Relaxed structures: NaScO2

Films of NaScO2 with (11-20) faces were cut to different thicknesses. Each has the bulk's composition, and bare surfaces. The in-plane lattice was held at the bulk's, and all atoms relaxed.

The (11-20) surface of NaScO2 (R-3m), 4.7 Å film, relaxed in PBEsol (Quantum ESPRESSO):
12
Lattice="5.709 0.0008 0 -1.7345 5.1658 0 0 0 16.1457" pbc="T T F"
Na 2.855 0 6.464
O 0.659 1.325 6.556
Sc -0.867 2.583 6.645
O 3.316 3.842 6.556
Sc 0 0 8.073
O 4.038 1.373 8.073
Na 1.987 2.583 8.073
O -0.064 3.794 8.073
Sc -0.867 2.583 9.5
O 0.659 1.325 9.59
O 3.316 3.842 9.59
Na 2.855 0 9.682

The (11-20) surface of NaScO2 (R-3m), 6.3 Å film, relaxed in PBEsol (Quantum ESPRESSO):
16
Lattice="5.709 0.0008 0 -1.7345 5.1658 0 0 0 17.7185" pbc="T T F"
Na 2.855 0 6.468
O 0.693 1.33 6.556
O 3.282 3.837 6.556
Sc -0.867 2.583 6.744
Sc 0 0 7.872
O 4.062 1.338 8.043
Na 1.987 2.583 8.037
O -0.087 3.829 8.043
Na 2.855 0 9.681
O 0.78 1.246 9.675
O 3.194 3.92 9.675
Sc -0.867 2.583 9.846
Sc 0 0 10.975
O 4.149 1.254 11.162
O -0.175 3.912 11.162
Na 1.987 2.583 11.251

The (11-20) surface of NaScO2 (R-3m), 7.9 Å film, relaxed in PBEsol (Quantum ESPRESSO):
20
Lattice="5.709 0.0008 0 -1.7345 5.1658 0 0 0 19.2913" pbc="T T F"
Na 2.855 0 6.464
O 0.678 1.325 6.561
O 3.296 3.842 6.561
Sc -0.867 2.583 6.687
Sc 0 0 7.973
Na 1.987 2.583 8.037
O 4.052 1.37 8.052
O -0.077 3.796 8.052
Na 2.855 0 9.646
O 0.719 1.223 9.646
Sc -0.867 2.583 9.646
O 3.256 3.944 9.646
O 4.052 1.37 11.239
O -0.077 3.796 11.239
Sc 0 0 11.319
Na 1.987 2.583 11.254
Sc -0.867 2.583 12.604
O 0.678 1.325 12.73
O 3.296 3.842 12.73
Na 2.855 0 12.827

The (11-20) surface of NaScO2 (R-3m), 9.4 Å film, relaxed in PBEsol (Quantum ESPRESSO):
24
Lattice="5.709 0.0008 0 -1.7345 5.1658 0 0 0 20.8641" pbc="T T F"
Na 2.855 0 6.459
O 0.686 1.327 6.558
O 3.289 3.84 6.558
Sc -0.867 2.583 6.716
Sc 0 0 7.919
O 4.055 1.354 8.045
Na 1.987 2.583 8.032
O -0.08 3.813 8.045
Na 2.855 0 9.643
O 0.745 1.22 9.656
Sc -0.867 2.583 9.745
O 3.229 3.947 9.656
Sc 0 0 11.119
O 4.097 1.364 11.208
Na 1.987 2.583 11.221
O -0.122 3.803 11.208
Na 2.855 0 12.832
O 0.787 1.23 12.819
O 3.187 3.937 12.819
Sc -0.867 2.583 12.945
Sc 0 0 14.148
O 4.156 1.257 14.306
O -0.181 3.91 14.306
Na 1.987 2.583 14.405
